CsRb2Ag3P2 (R-3m)

CsRb2Ag3P2 was built from CsRb2Ag3As2 (R-3m) by replacing As by P.

The geometry is from HSE06 (VASP, 450 eV cutoff) under symmetry constraints. Values from r2SCAN (VASP), the machine-learned potential PET-OMat-S and TM (VASP) follow a separate relaxation.

Computing times, on virtual CPUs of a shared Intel Xeon server
Method | k-points | One run
HSE06 (VASP) | 2×2×2 | 5.9 min on 1 CPU
r2SCAN (VASP) | 5×5×5 | 3.5 min on 1 CPU
TM (VASP) | 5×5×5 | 76 s on 4 CPUs
DD-r2SCANH (VASP) | 3×3×3 | 2 min on 8 CPUs
PET-OMat-S | n/a | under 1 s on 1 CPU
One run is the wall time to compute the 8-atom cell from scratch, at fixed geometry with those k-points, plus any analysis of its bands, orbitals and charges, which differs between methods. One run of DD-r2SCANH (VASP) leaves out the run for its permittivity. Semilocal runs correct the energies, forces and stresses of HSE06 (VASP) for a coarse k-mesh, and a single run's time leaves them out.

The formation energy's elemental references include orthorhombic P. TM is Tao and Mo's meta-GGA, which comes from an expansion of the density matrix. TM typically makes a semiconductor's gap 1.0 eV too narrow. The HSE06 k-mesh is coarse, which can put its gap about 0.1 eV off.

The crystal is trigonal (R-3m). Its primitive cell in POSCAR format:
CsRb2Ag3P2
1.0
3.1252 -5.413 0
6.2504 0 0
-3.1252 1.8043 7.1266
P Rb Ag Cs
2 2 3 1
Direct
0.2444 0.2444 0.7332
0.7556 0.7556 0.2668
0.4063 0.4063 0.2188
0.5937 0.5937 0.7812
0 0 0.5
0.5 0 0.5
0 0.5 0.5
0 0 0

Property | HSE06 | r2SCAN | PET-OMat-S | TM
Band gap (eV) | 2.07 | 1.65 | n/a | 1.17
Formation energy (eV/atom) | −0.365 | −0.419 | −0.339 | −0.300
Volume per atom (Å³) | 30.14 | 29.47 | 31.11 | 27.99
Bulk modulus (GPa) | 23 | 25 | 18 | n/a
Harmonic-mean electron mass (m_e) | n/a | 0.348 | n/a | 0.286
Harmonic-mean hole mass (m_e) | n/a | n/a | n/a | 0.54
Shear modulus (GPa) | 10 | 11 | 6 | n/a
Debye temperature from elasticity (K) | 156 | 165 | 124 | n/a

In HSE06 the valence edge is mainly P p and Ag d.

At 0 K, PBEsol in the program VASP finds no imaginary vibration at the zone centre.